Crystal record: PtTeCl2 (P21/m)

The starting structure is a calculated one from the Alexandria database (agm005713206).

Our DFT code relaxed the cell in r2SCAN+rVV10, with our DFT code's soft PAW datasets, plane waves to 500 eV, Gaussian smearing of 0.02 eV. That geometry also served for G0W0@PBE (VASP). A copy was also relaxed with rVV10 (our DFT code).

Computing times, on virtual CPUs of a shared AMD EPYC server
Method | k-points | One run
r2SCAN+rVV10 (our DFT code) | 4×7×4 | 69 s on 1 CPU
r2SCAN+rVV10 (VASP) | 4×7×4 | not given
rVV10 (our DFT code) | 4×7×4 | 49 s on 1 CPU
SCAN+rVV10 (VASP) | 4×7×4 | not given
r2SCAN+rVV10+SOC (our DFT code) | 4×7×4 | 66 s on 2 CPUs
HSE06 (our DFT code) | 2×4×2 | 45 s on 1 CPU
DSH (our DFT code) | 2×4×2 | 70 s on 1 CPU
G0W0@PBE (VASP) | 2×4×3 | not given
evGW@r2SCAN (VASP) | 2×3×2 | not given
One run is the wall time to compute the 8-atom cell from scratch, at fixed geometry with those k-points, plus any analysis of its bands, orbitals and charges, which differs between methods. One run of DSH (our DFT code) leaves out the run for its permittivity.

The G0W0@PBE k-mesh misses a band edge, which was reached by a step of 0.13 eV along the r2SCAN+rVV10 bands. Spin-orbit coupling is left out of the properties listed below, though the crystal holds Pt and Te.

The crystal is monoclinic, P21/m (No. 11), with a = 7.480 Å, b = 3.712 Å, c = 7.849 Å, β = 111.9°. Its sites are Cl 2e (0.770, 1/4, 0.454), 2e (0.406, 3/4, 0.124); Te 2e (0.006, 3/4, 0.218); Pt 2e (0.211, 1/4, 0.163).

Property | r2SCAN+rVV10 | G0W0@PBE | rVV10
Band gap (eV) | 1.59 | 2.26 | 1.17
Formation energy (eV/atom) | −0.630 | n/a | −0.587
Volume per atom (Å³) | 25.27 | n/a | 26.10
Bulk modulus (GPa) | n/a | n/a | 26
Harmonic-mean electron mass (m_e) | 0.412 | n/a | 0.427
Harmonic-mean hole mass (m_e) | 1.04 | n/a | 1.26

In r2SCAN+rVV10 the gap is indirect; the valence edge is mainly Cl p and Te p; the conduction edge is mainly Pt d and Te p. evGW@r2SCAN tends to overestimate gaps. The self-consistent evGW@r2SCAN in the program VASP gives a band gap of 2.75 eV. Local-orbital rev-vdW-DF2 in the program CP2K disagrees on the harmonic-mean hole mass, giving 1.62 m_e.

At 0 K, r2SCAN+rVV10 finds no imaginary vibration at the zone centre.